Orthorhombic Ta3Re4Si from first principles

This crystal was built from V3Mn4Si (Pmmm) by replacing Mn by Re, then replacing V by Ta.

Method
Structure relaxed by r2SCAN in the program VASP. Also run on that structure: the hybrid HSE06 (VASP). Relaxed separately: PBEsol (VASP) and the machine-learned potential PET-OMat-S.

Computing times, on virtual CPUs of a shared Intel Xeon server
Method | k-points | One run
r2SCAN (VASP) | 13×9×5 | not given
r2SCAN (GPAW) | 13×9×5 | 3.7 min on 8 CPUs
PBEsol (VASP) | 13×9×5 | not given
MVS (VASP) | 13×9×5 | not given
r2SCAN+rVV10 (VASP) | 13×9×5 | not given
HSE06 (VASP) | 10×8×4 | not given
PET-OMat-S | n/a | under 1 s on 1 CPU
One run is the wall time to compute the 8-atom cell from scratch, at fixed geometry with those k-points, plus any analysis of its bands, orbitals and charges, which differs between methods. HSE06 (VASP) takes its exact exchange from every second k-point along each axis.

HSE06 tends to make a metal's bands too wide and its moments too large, so a GGA is often nearer to measurement. The density of states is a broadened average over interpolated bands, and can be 20% or more from the value at the Fermi level itself.

Structure
The crystal is orthorhombic (Pmmm). Its primitive cell in JSON:
{"lattice_angstrom": [[3.171, 0.0, 0.0], [0.0, 4.4301, 0.0], [0.0, 0.0, 8.8313]], "species": ["Si", "Ta", "Ta", "Ta", "Re", "Re", "Re", "Re"], "fractional": [[0.0, 0.0, 0.5], [0.0, 0.0, 0.0], [0.0, 0.5, 0.2573], [0.0, 0.5, 0.7427], [0.5, 0.5, 0.0], [0.5, 0.5, 0.5], [0.5, 0.0, 0.2572], [0.5, 0.0, 0.7428]]}

Properties
Method | Formation energy (eV/atom) | Volume per atom (Å³) | Bulk modulus (GPa) | Density of states at E_F (states/eV per atom)
r2SCAN | −0.378 | 15.51 | n/a | 0.48
HSE06 | n/a | n/a | n/a | 0.31
PBEsol | −0.323 | 15.30 | n/a | 0.52
PET-OMat-S | −0.317 | 15.77 | 268 | n/a

It has no band gap in r2SCAN, and the states at the Fermi level are mainly Re d. It has none in HSE06 either.

Stability
At 0 K, PET-OMat-S finds no imaginary vibration in a supercell of 64 atoms.